Computed properties of Zn2Al3 (C2/m)

The starting structure is that of Al (Fm-3m), with 2/5 of the Al replaced by Zn in one ordered arrangement.

The geometry is from PBEsol (VASP, 450 eV cutoff) under symmetry constraints. Values from the machine-learned potential SevenNet-0 follow a separate relaxation.

Computing times, on virtual CPUs of a shared server
Method | k-points | One run
PBEsol (VASP) | 14×14×14 | 3.8 min on 2 CPUs
SevenNet-0 | n/a | under 1 s on 1 CPU
One run is the wall time to compute the 5-atom cell from scratch, at fixed geometry with those k-points, plus any analysis of its bands, orbitals and charges, which differs between methods.

The density of states is a broadened average over interpolated bands, and can be 20% or more from the value at the Fermi level itself.

data_Zn2Al3
_symmetry_space_group_name_H-M 'C2/m'
_symmetry_Int_Tables_number 12
_cell_length_a 9.285
_cell_length_b 2.804
_cell_length_c 6.899
_cell_angle_alpha 90
_cell_angle_beta 120.12
_cell_angle_gamma 90
loop_
_atom_site_label
_atom_site_fract_x
_atom_site_fract_y
_atom_site_fract_z
Al1 0.0993 0 0.4017
Al2 0 0.5 0
Zn1 0.2987 0 0.1965

Formation energy (eV/atom): PBEsol gives 0.024, SevenNet-0 gives 0.016
Volume per atom (Å³): PBEsol gives 15.54, SevenNet-0 gives 16.19
Bulk modulus (GPa): SevenNet-0 gives 60
Density of states at E_F (states/eV per atom): PBEsol gives 0.36

It has no band gap in PBEsol.

At 0 K, SevenNet-0 finds no imaginary vibration in a supercell of 80 atoms. In PBEsol it is unstable against its elements.